Relaxed structures: RhCo

The crystal structure of RhCo was changed from Cmmm to CuPt type or CsCl type. The composition was held, and the atoms and the lattice relaxed within each structure's symmetry.

RhCo (Pm-3m), spin-polarized, not the ground state, unstable to distortion according to a learned potential, relaxed in LDA (VASP):
{"group": "Pm-3m", "cell": {"a": 2.88}, "sites": [["Co", "1a", 0, 0, 0], ["Rh", "1b", 0.5, 0.5, 0.5]]}
